Relaxed structures from a DFT study of In on Al's site in MgAl2O4 (Fd-3m)

They can include metastable forms and reference structures, such as a clean host or a free molecule. Learned potentials proposed many of the starting structures, and made any amorphous part.

A periodic cell (Al23InMg12O48), relaxed in r2SCAN:
84
Lattice="-8.0847 -4.0424 4.0424 -4.0424 4.0424 8.0847 -4.0424 8.0847 -4.0424" pbc="T T T"
Al -4.002 6.12 -1.961
Al -6.065 8.084 -2.019
O -5.931 6.168 -1.92
O -9.955 3.959 -0.121
O -4.16 6.2 -0.067
O -5.971 7.965 -0.109
Al -2.02 2.023 0.002
Al -8.053 4.042 -0.029
Al -6.061 6.064 -0.001
O -3.929 1.907 0.115
O -6.152 4.162 0.109
O -7.963 5.927 0.067
Mg -7.074 1.011 1.014
Mg -11.146 5.008 0.979
Mg -7.066 9.109 0.987
O -3.932 0.105 1.913
O -2.134 1.91 1.914
O -7.962 4.126 1.872
O -6.191 5.96 1.919
O -8.257 7.911 1.939
O -10.171 1.956 1.954
Al -4.04 2.021 2.021
Al -6.058 4.043 2.018
Al -8.121 6.008 1.961
Al -10.051 0.042 2.074
O -5.947 2.133 2.128
O -4.148 3.938 2.129
O -10.036 6.129 2.089
O -8.166 -0.108 2.157
O -12.246 3.959 2.17
Mg -5.055 -1.011 3.034
Mg -5.028 7.061 3.026
Mg -9.062 3.077 3.063
O -8.201 -1.927 3.923
O -4.152 2.136 3.927
O -5.946 3.929 3.932
O -8.257 5.976 3.867
O -10.186 7.911 3.868
O -9.968 -0.108 3.959
Al -8.082 0 4.042
Al -6.06 2.02 4.04
Al -4.036 4.042 4.037
Al -10.163 6.007 4.004
In -8.083 8.084 4.042
O -6.197 0.108 4.125
Al -12.154 4.042 4.071
O -7.964 1.928 4.161
O -10.253 4.126 4.163
O -12.058 5.927 4.161
O -5.979 8.259 4.216
O -7.908 10.193 4.217
Mg -11.111 1.011 5.05
Mg -7.062 5.028 5.063
Mg -11.138 9.108 5.059
O -8 0.108 5.927
O -3.93 4.156 5.948
O -10.206 5.96 5.933
Al -6.114 -0.041 6.011
O -6.164 1.892 5.961
O -12.016 4.162 5.973
Al -8.085 2.019 6.065
Al -10.106 4.043 6.067
Al -12.125 6.064 6.063
Al -14.144 8.084 6.06
O -7.909 8.259 6.146
O -9.997 2.133 6.178
O -8.193 3.929 6.179
O -14.044 6.167 6.194
O -5.959 6.193 6.166
O -12.234 7.965 6.153
Mg -9.091 -1.011 7.07
Mg -5.061 3.056 7.064
Mg -9.099 7.061 7.097
O -8.198 2.135 7.973
O -9.996 3.938 7.976
O -12.192 6.2 7.965
Al -10.104 2.021 8.084
Al -8.088 4.042 8.089
Al -14.086 6.12 8.122
O -10.211 0.105 8.193
O -12.01 1.907 8.196
O -6.177 4.156 8.195
O -10.211 1.91 9.991
Al -12.123 2.023 10.104

A periodic cell (Al23InMg12O48, charge +2), relaxed in r2SCAN:
84
Lattice="-8.0847 -4.0424 4.0424 -4.0424 4.0424 8.0847 -4.0424 8.0847 -4.0424" pbc="T T T"
Al -4.002 6.108 -1.934
O -5.927 6.157 -1.91
O -9.968 3.947 -0.117
O -4.161 6.195 -0.053
O -5.977 7.954 -0.104
Al -2.033 2.015 0.01
Al -8.056 4.037 -0.028
Al -6.069 6.058 0.006
O -3.935 1.898 0.117
O -6.16 4.161 0.116
O -7.977 5.92 0.066
Mg -7.071 1.004 1.021
Mg -11.156 5.01 0.983
Mg -7.067 9.11 0.989
O -3.936 0.103 1.917
O -2.142 1.901 1.921
O -7.967 4.126 1.883
Al -8.136 6.008 1.946
O -6.21 5.958 1.922
O -8.264 7.909 1.95
Al -2.035 -0.005 2.029
O -10.175 1.944 1.963
Al -4.048 2.015 2.027
Al -6.06 4.036 2.026
Al -10.054 0.032 2.084
O -5.953 2.129 2.133
O -4.159 3.927 2.137
O -10.046 6.128 2.093
O -8.17 -0.118 2.159
O -12.255 3.947 2.171
Mg -5.063 -1.016 3.029
Mg -5.03 7.048 3.026
Mg -9.066 3.062 3.072
O -8.214 -1.926 3.925
O -4.16 2.132 3.937
O -5.954 3.923 3.936
O -8.27 5.981 3.868
O -10.188 7.909 3.874
O -9.98 -0.119 3.968
Al -8.09 -0.007 4.049
Al -6.063 2.015 4.045
Al -4.042 4.036 4.043
Al -10.192 6.007 4.003
In -8.089 8.078 4.05
O -6.199 0.106 4.129
Al -12.167 4.036 4.083
O -7.966 1.913 4.172
O -10.255 4.125 4.171
O -12.072 5.92 4.161
O -5.99 8.249 4.223
O -7.909 10.175 4.229
Mg -11.117 1.004 5.067
Mg -7.062 5.02 5.076
Mg -11.149 9.11 5.071
O -8.01 0.106 5.939
O -10.217 5.959 5.928
Al -6.125 -0.044 6.014
O -6.17 1.879 5.968
O -3.935 4.149 5.955
O -12.022 4.161 5.978
Al -8.094 2.015 6.076
Al -10.113 4.036 6.078
Al -12.133 6.058 6.07
O -7.916 8.249 6.148
O -10.005 2.129 6.186
O -8.203 3.924 6.184
O -14.048 6.157 6.211
O -5.967 6.193 6.171
O -12.242 7.955 6.161
Mg -9.11 -1.016 7.076
Mg -5.074 3.052 7.063
Mg -9.113 7.047 7.108
O -8.201 2.132 7.978
O -10.001 3.928 7.979
O -12.192 6.195 7.977
Al -10.111 2.015 8.091
Al -8.096 4.036 8.096
Al -14.073 6.108 8.136
O -10.222 0.103 8.203
O -12.021 1.898 8.204
O -6.183 4.148 8.203
O -10.217 1.902 9.996
Al -10.109 -0.005 10.104
Al -12.128 2.015 10.106

A periodic cell (Al23InMg12O48, charge -2), relaxed in r2SCAN:
84
Lattice="-8.0847 -4.0424 4.0424 -4.0424 4.0424 8.0847 -4.0424 8.0847 -4.0424" pbc="T T T"
O -5.952 6.185 -1.942
Al -3.968 6.161 -1.93
O -3.727 4.394 -1.623
O -9.957 3.978 -0.168
Al -8.025 4.047 -0.118
O -6.054 7.99 -0.123
Al -2.003 2.036 -0.002
O -6.114 4.177 0.019
O -7.975 5.92 0.01
Al -6.089 6.07 -0.026
O -4.249 6.272 -0.012
O -3.929 1.918 0.093
Mg -7.145 1.042 0.985
Mg -11.164 4.959 0.963
Mg -7.131 9.097 1.032
O -7.913 4.043 1.701
O -3.956 0.118 1.89
O -2.149 1.917 1.907
Al -8.17 5.945 1.92
O -6.221 5.944 1.895
O -8.282 7.846 1.931
Al -2.05 0.002 2.014
Al -4.051 2.034 2
O -10.108 2.109 2.01
Al -6.064 4.04 1.953
O -10.109 6.13 2.014
Al -9.989 0.146 2.138
O -5.944 2.132 2.106
O -4.152 3.949 2.1
O -8.102 -0.099 2.224
O -12.296 3.983 2.173
Mg -5.077 -0.991 3.029
Mg -8.994 3.311 3.131
Mg -5.126 7.079 3.08
O -8.484 5.36 3.638
O -10.235 7.846 3.837
O -8.178 -1.941 3.94
O -4.158 2.154 3.916
O -5.952 3.956 3.912
O -9.887 -0.104 4.025
Al -6.069 2.053 4.039
Al -4.06 4.062 4.022
Al -10.209 5.948 3.959
Al -8.044 0.013 4.075
O -6.184 0.148 4.136
Al -12.25 4.053 4.105
O -7.957 1.976 4.164
O -10.427 4.047 4.211
O -12.123 5.918 4.156
In -7.949 7.784 4.224
O -7.874 10.141 4.264
Mg -11.143 1.035 4.961
Mg -7.125 5.145 5.008
Mg -11.104 9.1 5.002
O -7.99 0.149 5.932
O -3.938 4.154 5.946
O -10.241 5.94 5.91
Al -6.085 -0.041 6.043
O -6.154 1.916 5.971
O -12.108 4.178 6.014
Al -12.157 6.068 6.042
Al -8.089 2.05 6.053
Al -10.175 4.039 6.061
O -12.251 7.987 6.082
O -10.023 2.129 6.176
O -8.216 3.952 6.172
O -14.074 6.184 6.178
O -5.917 6.202 6.205
Mg -9.091 -0.987 7.048
Mg -9.04 7.083 6.988
Mg -5.021 3.018 7.106
O -12.153 6.258 7.886
O -8.211 2.154 7.965
O -10.025 3.947 7.972
Al -10.125 2.032 8.071
Al -8.103 4.063 8.064
O -10.233 0.117 8.171
O -12.031 1.917 8.196
O -6.179 4.155 8.188
Al -14.068 6.151 8.156
O -13.809 4.368 8.381
O -10.219 1.917 9.975
Al -10.114 0.001 10.078
Al -12.127 2.035 10.119

A periodic cell (Al23InMg12O48, charge -1, atomic moments summing to 0.7 μB), relaxed in r2SCAN:
84
Lattice="-8.0847 -4.0424 4.0424 -4.0424 4.0424 8.0847 -4.0424 8.0847 -4.0424" pbc="T T T"
Al -3.992 6.138 -1.953
O -5.943 6.18 -1.931
O -3.812 4.3 -1.792
O -9.953 3.975 -0.148
Al -8.045 4.05 -0.07
O -6.011 7.978 -0.113
Al -2.022 2.032 -0.002
O -7.969 5.924 0.036
Al -6.074 6.07 -0.013
O -4.198 6.238 -0.044
O -3.936 1.912 0.105
O -6.141 4.172 0.077
Mg -7.114 1.024 0.998
Mg -11.166 4.977 0.962
Mg -7.1 9.105 1.007
O -7.953 4.1 1.8
O -3.949 0.112 1.903
O -2.146 1.916 1.909
Al -8.155 5.987 1.933
O -6.208 5.958 1.905
O -8.288 7.88 1.905
Al -2.039 0.003 2.022
O -10.146 2.025 1.982
Al -4.051 2.028 2.011
Al -6.069 4.048 1.991
O -10.084 6.122 2.043
Al -10.032 0.092 2.097
O -5.953 2.135 2.115
O -4.155 3.945 2.115
O -8.143 -0.104 2.19
O -12.275 3.974 2.175
Mg -5.069 -1.002 3.034
Mg -5.068 7.073 3.04
Mg -9.041 3.165 3.087
O -8.359 5.733 3.769
O -10.222 7.881 3.84
O -8.202 -1.935 3.925
O -4.161 2.145 3.919
O -5.952 3.939 3.92
O -9.937 -0.104 3.985
Al -6.072 2.032 4.036
Al -4.049 4.052 4.028
Al -10.195 5.988 3.973
Al -8.073 0.006 4.054
O -6.204 0.128 4.122
Al -12.198 4.05 4.083
In -8.024 7.957 4.105
O -7.969 1.952 4.159
O -10.328 4.101 4.175
O -12.092 5.923 4.159
O -7.888 10.195 4.239
Mg -11.13 1.023 5.013
Mg -7.08 5.059 5.048
Mg -11.12 9.105 5.028
O -8.006 0.128 5.923
O -3.939 4.157 5.943
O -10.222 5.957 5.92
Al -6.111 -0.043 6.018
O -6.166 1.906 5.961
O -12.051 4.173 5.986
Al -8.091 2.032 6.057
Al -10.136 4.047 6.059
Al -12.14 6.071 6.053
O -12.241 7.979 6.117
O -10.012 2.135 6.174
O -8.208 3.939 6.176
O -14.059 6.179 6.184
O -5.952 6.203 6.176
Mg -9.093 -1.002 7.059
Mg -5.047 3.039 7.081
Mg -9.087 7.073 7.06
O -12.172 6.238 7.93
O -8.208 2.145 7.967
O -10.013 3.944 7.972
Al -10.117 2.028 8.076
Al -8.1 4.052 8.08
Al -14.08 6.14 8.136
O -10.225 0.112 8.179
O -12.022 1.913 8.191
O -6.185 4.158 8.189
O -13.918 4.301 8.316
O -10.219 1.916 9.981
Al -10.106 0.003 10.088
Al -12.13 2.032 10.106

A periodic cell (Al23InMg12O48, charge +1, atomic moments summing to 0.9 μB), relaxed in r2SCAN:
84
Lattice="-8.0847 -4.0424 4.0424 -4.0424 4.0424 8.0847 -4.0424 8.0847 -4.0424" pbc="T T T"
Al -3.998 6.115 -1.937
O -5.921 6.16 -1.918
O -9.965 3.953 -0.118
O -4.153 6.201 -0.061
O -5.969 7.961 -0.112
Al -2.023 2.022 0.005
Al -8.051 4.043 -0.033
Al -6.062 6.064 0
O -3.926 1.906 0.114
O -6.154 4.166 0.112
O -7.97 5.926 0.06
Mg -7.061 1.011 1.015
Mg -11.147 5.021 0.978
Mg -7.06 9.114 0.979
O -3.929 0.105 1.911
O -2.135 1.906 1.912
O -7.965 4.132 1.882
Al -8.125 6.012 1.937
O -6.202 5.967 1.918
O -8.255 7.915 1.946
Al -2.027 -0.001 2.02
O -10.173 1.948 1.951
Al -4.04 2.021 2.021
Al -6.054 4.043 2.022
Al -10.045 0.037 2.08
O -5.946 2.136 2.129
O -4.151 3.938 2.13
O -10.034 6.137 2.091
O -8.163 -0.106 2.151
O -12.243 3.953 2.16
Mg -5.056 -1.011 3.02
Mg -5.019 7.055 3.02
Mg -9.061 3.064 3.064
O -8.205 -1.919 3.92
O -4.154 2.137 3.929
O -5.948 3.932 3.932
O -8.26 5.99 3.865
O -10.179 7.915 3.87
O -9.974 -0.106 3.961
Al -8.082 0 4.042
Al -6.057 2.021 4.037
Al -4.035 4.042 4.036
Al -10.188 6.012 4
In -8.083 8.084 4.042
O -6.191 0.106 4.123
Al -12.157 4.042 4.075
O -7.96 1.919 4.165
O -10.243 4.132 4.16
O -12.065 5.926 4.155
O -5.986 8.255 4.215
O -7.906 10.179 4.219
Mg -11.11 1.011 5.063
Mg -7.05 5.023 5.075
Mg -11.146 9.114 5.065
O -8.002 0.106 5.934
O -3.931 4.153 5.95
O -10.207 5.967 5.923
Al -6.12 -0.037 6.004
O -6.164 1.885 5.96
O -12.013 4.166 5.971
Al -8.088 2.02 6.068
Al -10.103 4.043 6.071
Al -12.125 6.064 6.063
O -7.91 8.254 6.139
O -9.995 2.136 6.179
O -8.192 3.931 6.177
O -14.043 6.161 6.203
O -5.958 6.2 6.166
O -12.237 7.961 6.156
Mg -9.104 -1.011 7.069
Mg -5.073 3.062 7.052
Mg -9.105 7.055 7.106
O -8.196 2.137 7.971
O -9.995 3.938 7.974
O -12.186 6.201 7.971
Al -10.104 2.021 8.084
Al -8.089 4.042 8.09
Al -14.062 6.115 8.127
O -10.213 0.105 8.195
O -12.011 1.906 8.198
O -6.175 4.153 8.194
O -10.212 1.906 9.99
Al -10.105 -0.001 10.098
Al -12.12 2.022 10.101

A periodic cell (Al51InMg26O104), relaxed in r2SCAN:
182
Lattice="12.1271 4.0424 0 4.0424 0 12.1271 0 -12.1271 4.0424" pbc="T T T"
Mg 9.089 1.009 1.012
O 1.91 -2.124 1.918
O 9.991 -2.128 1.912
O 4.152 0.069 1.872
O 12.234 0.123 1.925
Al 2.023 -4.033 2.03
Al 8.084 -2.018 2.02
Al 6.063 -0.004 2.018
Al 12.122 2.025 2.029
O 3.936 -4.144 2.134
O 6.177 -1.912 2.132
O 7.973 -0.107 2.134
O 10.205 2.127 2.132
Mg 7.08 -5.045 3.034
Mg 3.032 -1.006 3.035
Mg 11.11 -1.003 3.028
O 6.181 -8.201 3.933
O 12 -5.956 3.914
O 3.929 -5.945 3.931
O 10.201 -4.153 3.914
O 2.132 -4.149 3.938
O 7.975 -1.912 3.932
O 6.174 -0.115 3.93
O 11.999 2.121 3.937
Al 8.088 -8.088 4.042
Al 2.015 -6.062 4.035
Al 10.098 -6.066 4.034
Al 4.044 -4.037 4.043
Al 12.102 -4.036 4.012
Al 6.065 -2.022 4.042
Al 8.082 -0.005 4.046
Al 10.095 2.013 4.043
O 4.153 -10.256 4.11
O 1.872 -7.975 4.108
O 9.996 -7.978 4.148
O 8.19 -6.176 4.149
O 12.231 -2.119 4.143
O 5.955 -3.932 4.153
O 4.154 -2.127 4.153
O 1.869 0.068 4.155
O 9.989 0.106 4.154
O 8.192 1.903 4.16
Mg 0.969 -11.157 5.012
Mg 5.066 -7.061 5.027
Mg 9.103 -3.026 5.046
Mg 13.134 1.014 5.05
Mg 5.066 0.986 5.069
O 8.196 -7.973 5.948
O 9.998 -6.175 5.946
O 12.195 -3.932 5.91
Al 3.998 -10.168 6
O 5.931 -10.216 5.955
O 3.867 -8.261 5.975
Al 1.959 -8.129 6
O 1.912 -6.196 5.95
O 4.157 -3.926 5.951
O 5.956 -2.126 5.952
O 8.191 0.108 5.957
O 9.995 1.906 5.956
O 2.081 -10.046 6.124
Al 10.099 -8.088 6.062
Al 8.091 -6.059 6.06
Al 6.071 -4.036 6.063
Al 4.043 -2.021 6.064
Al 12.124 -2.019 6.054
Al 10.106 0 6.064
Al 8.088 2.02 6.074
Al 14.14 4.036 6.064
O 11.999 -8.204 6.178
O 6.175 -5.953 6.194
O 7.983 -4.147 6.159
O 2.129 -1.916 6.175
O 10.216 -1.905 6.17
O 3.927 -0.116 6.176
O 12.021 -0.108 6.17
Mg 7.099 -9.109 7.063
Mg 11.119 -5.056 7.069
Mg 3.019 -5.028 7.059
Mg 7.078 -1.014 7.077
O 3.865 -10.198 7.909
O 1.932 -8.261 7.909
Al 1.957 -10.168 8.041
O 10.194 -8.207 7.978
O 8.019 -5.915 7.972
O 6.216 -4.111 7.973
O 3.931 -1.915 7.975
O 12.02 -1.903 7.968
O 10.222 -0.105 7.973
In 4.042 -8.085 8.085
Al 12.096 -8.107 8.097
Al 6.128 -6.002 8.128
Al 8.116 -4.02 8.073
Al 10.117 -2.013 8.084
Al 4.041 -0.005 8.085
Al 12.13 0.005 8.081
Al 14.147 2.023 8.085
O 12.193 -6.212 8.198
O 10.017 -3.921 8.192
O 8.213 -2.121 8.19
O 5.953 0.106 8.19
O 14.038 0.116 8.197
O 12.237 1.913 8.195
O 6.153 -7.91 8.261
O 4.22 -5.973 8.261
Mg 9.093 -7.072 9.101
Mg 5.053 -3.036 9.093
Mg 13.113 -3.018 9.107
Mg 9.102 1.004 9.1
O 12.228 -7.98 10.011
O 14.037 -6.174 9.975
O 6.004 -6.124 10.046
O 8.212 -3.922 9.991
O 10.007 -2.126 9.995
O 4.149 0.102 9.994
O 12.239 0.108 9.993
O 14.035 1.913 9.995
Al 12.12 -6.068 10.109
Al 10.113 -4.039 10.107
Al 8.09 -2.024 10.098
Al 6.062 -0.009 10.098
Al 14.149 0.005 10.11
Al 12.128 2.019 10.107
O 6.173 -9.973 10.22
Al 6.125 -8.04 10.17
O 4.217 -7.909 10.195
Al 4.087 -6.002 10.169
O 10.214 -5.952 10.223
O 12.015 -4.155 10.221
O 6.175 -1.918 10.21
O 14.281 -1.911 10.215
O 7.977 -0.123 10.202
O 10.221 2.128 10.215
O 8.016 -8.195 10.26
O 3.933 -4.111 10.255
Mg 3.018 -9.109 11.143
Mg 11.109 -9.101 11.124
Mg 11.124 -1.009 11.115
Mg 15.155 3.027 11.113
Mg 7.116 -5.013 11.157
O 7.981 -10.008 12.027
O 14.256 -8.195 12.016
O 12.021 -5.951 12.02
O 10.216 -4.149 12.021
O 7.979 -1.926 12.006
O 6.173 -0.124 12.002
O 14.247 -0.104 12.021
O 12.018 2.128 12.019
Al 6.069 -10.108 12.135
O 6.213 -8.194 12.062
Al 10.114 -6.061 12.136
O 3.932 -5.913 12.059
Al 12.124 -4.039 12.127
Al 6.064 -2.021 12.127
Al 14.148 -2.014 12.132
Al 8.092 -0.025 12.102
Al 10.107 2.014 12.123
O 4.155 -10.224 12.239
Al 8.109 -8.091 12.158
Al 4.036 -4.017 12.152
O 14.031 -3.926 12.236
O 4.149 -2.116 12.249
O 12.237 -2.128 12.235
O 10.008 0.105 12.233
O 10.011 -7.975 12.256
O 8.211 -6.171 12.256
O 5.955 -3.918 12.252
Mg 5.056 -7.07 13.139
Mg 13.132 -7.082 13.135
Mg 9.1 -3.027 13.142
O 5.95 -10.225 14.04
O 10.005 -6.171 14.05
O 12.232 -3.929 14.034
Al 4.036 -10.112 14.142
O 8.209 -7.974 14.059
Al 14.138 -4.043 14.138
O 3.918 -8.195 14.238
Al 10.116 -8.084 14.158
Al 8.091 -6.058 14.156
O 14.249 -5.956 14.247
O 12.022 -8.198 14.262
O 6.176 -5.944 14.257
Mg 7.071 -9.099 15.158

A periodic cell (Al51InMg26O104, charge -2), relaxed in r2SCAN:
182
Lattice="12.1271 4.0424 0 4.0424 0 12.1271 0 -12.1271 4.0424" pbc="T T T"
Mg 9.077 1.03 1.028
O 4.226 -0.042 1.718
O 10.003 -2.116 1.927
O 1.941 -2.056 1.956
Al 8.104 -2.009 2.037
Al 6.08 -0.007 1.996
O 12.252 0.181 1.954
Al 2.04 -3.985 2.054
O 6.213 -1.913 2.141
O 7.986 -0.103 2.144
O 10.196 2.139 2.14
Al 12.14 2.062 2.065
O 3.949 -4.122 2.152
Mg 11.128 -0.979 3.022
Mg 7.092 -5.014 3.06
Mg 3.094 -0.787 3.104
O 12 -5.947 3.899
O 2.142 -4.132 3.949
O 10.213 -4.135 3.907
O 7.984 -1.901 3.947
O 6.179 -0.095 3.941
O 6.2 -8.186 3.957
Al 2.028 -6.055 4.039
Al 10.109 -6.048 4.033
O 3.945 -5.927 3.954
Al 12.12 -4.018 4.007
Al 10.068 2.008 4.047
O 11.947 2.11 3.963
O 4.181 -10.284 4.067
Al 8.099 -8.072 4.06
O 1.871 -7.952 4.093
Al 4.046 -4.006 4.061
O 12.244 -2.09 4.139
Al 6.063 -1.989 4.056
Al 8.071 0.008 4.064
O 10.005 -7.963 4.156
O 8.206 -6.159 4.157
O 5.954 -3.904 4.164
O 4.153 -2.094 4.162
O 1.707 -0.035 4.225
O 9.987 0.102 4.158
O 8.186 1.904 4.181
Mg 0.935 -11.191 4.979
Mg 9.132 -3.001 5.045
Mg 5.006 1.112 5.019
Mg 5.045 -7.087 5.084
Mg 13.152 1.049 5.052
O 5.944 -10.236 5.943
O 3.85 -8.337 5.949
O 10.01 -6.16 5.94
O 12.191 -3.911 5.887
Al 3.958 -10.238 5.966
O 2.008 -10.054 6.041
Al 1.988 -8.151 6.018
O 8.194 -7.96 5.957
O 1.936 -6.191 5.956
O 4.163 -3.915 5.97
O 5.959 -2.108 5.963
O 8.216 0.105 5.975
O 10.005 1.896 5.971
Al 10.086 -8.078 6.078
Al 8.1 -6.033 6.072
O 7.993 -4.109 6.134
Al 6.079 -4.019 6.071
Al 4.049 -1.992 6.069
Al 12.159 -2.016 6.053
Al 10.127 0.004 6.067
O 11.97 -8.194 6.199
O 6.19 -5.934 6.199
O 2.136 -1.915 6.208
O 10.248 -1.892 6.178
O 3.929 -0.092 6.187
O 12.048 -0.099 6.173
Mg 7.054 -9.08 7.115
Mg 3.083 -5.087 7.106
Mg 11.151 -5.046 7.067
Mg 7.078 -0.993 7.079
O 3.64 -10.815 7.682
O 1.885 -8.339 7.873
Al 1.918 -10.239 8.001
O 10.15 -8.206 7.998
O 8.088 -5.826 7.95
O 6.238 -4.083 7.968
O 3.947 -1.899 7.987
O 12.064 -1.899 7.973
O 10.262 -0.102 7.98
Al 8.145 -3.989 8.053
Al 10.157 -2.002 8.087
Al 4.05 0.016 8.078
Al 12.171 0.005 8.082
Al 14.169 2.026 8.095
Al 12.024 -8.121 8.156
O 12.145 -6.237 8.219
Al 6.159 -5.982 8.17
O 10.053 -3.892 8.183
O 8.238 -2.102 8.175
O 5.962 0.11 8.207
O 14.077 0.113 8.204
O 12.256 1.913 8.205
In 4.184 -8.379 8.255
O 4.271 -6.042 8.314
O 6.454 -7.767 8.389
Mg 9.03 -7.057 9.108
Mg 5.068 -3.034 9.093
Mg 13.184 -3.05 9.088
Mg 9.154 0.991 9.13
O 14.015 -6.191 9.988
O 8.24 -3.903 9.979
O 10.03 -2.112 9.986
O 4.152 0.111 10
O 12.268 0.119 9.991
O 14.052 1.925 9.999
Al 14.11 -8.091 10.122
O 12.17 -7.968 10.084
Al 12.112 -6.066 10.118
O 6.073 -6.018 10.1
Al 10.13 -4.025 10.104
Al 8.1 -2.029 10.077
Al 6.067 -0.01 10.096
Al 14.173 0.012 10.121
Al 12.151 2.032 10.115
Al 8.106 -10.103 10.159
Al 6.194 -7.98 10.242
Al 4.148 -5.974 10.205
O 10.201 -5.932 10.239
O 12.027 -4.14 10.225
O 6.183 -1.915 10.206
O 14.303 -1.895 10.238
O 7.995 -0.138 10.178
O 10.256 2.151 10.22
O 6.234 -9.976 10.286
O 3.947 -4.076 10.274
O 8.097 -8.196 10.362
O 4.358 -7.748 10.535
Mg 3.078 -9.081 11.086
Mg 11.177 -1.023 11.096
Mg 15.159 3.039 11.118
Mg 11.083 -9.11 11.166
Mg 7.17 -4.946 11.21
O 14.261 -8.19 12.033
O 12.019 -5.922 12.034
O 10.226 -4.118 12.031
O 8.001 -1.949 11.96
O 6.19 -0.126 11.981
O 14.237 -0.06 12.03
Al 8.146 -0.046 12.045
O 12.038 2.152 12.021
O 8.038 -10.029 12.083
O 3.93 -5.804 12.142
Al 12.146 -4.022 12.13
Al 14.177 -1.99 12.145
Al 10.125 2.018 12.128
O 4.171 -10.212 12.248
Al 6.108 -10.097 12.161
O 6.313 -8.198 12.153
Al 8.161 -8.099 12.221
Al 10.123 -6.034 12.157
Al 4.038 -3.965 12.177
O 14.052 -3.918 12.235
O 12.264 -2.119 12.248
Al 6.09 -1.995 12.152
O 10.082 0.114 12.179
O 10.045 -7.95 12.311
O 8.239 -6.146 12.296
O 5.972 -3.871 12.288
O 4.164 -2.075 12.273
Mg 5.061 -7.059 13.085
Mg 13.137 -7.061 13.129
Mg 9.107 -2.989 13.163
O 12.249 -3.918 14.042
O 5.961 -10.228 14.061
Al 4.045 -10.096 14.135
O 8.249 -7.954 14.113
O 10.028 -6.14 14.079
Al 14.157 -4.034 14.131
O 3.932 -8.178 14.23
Al 10.144 -8.054 14.196
Al 8.104 -6.04 14.183
O 14.254 -5.944 14.244
O 12.048 -8.177 14.279
O 6.186 -5.919 14.259
Mg 7.081 -9.09 15.18
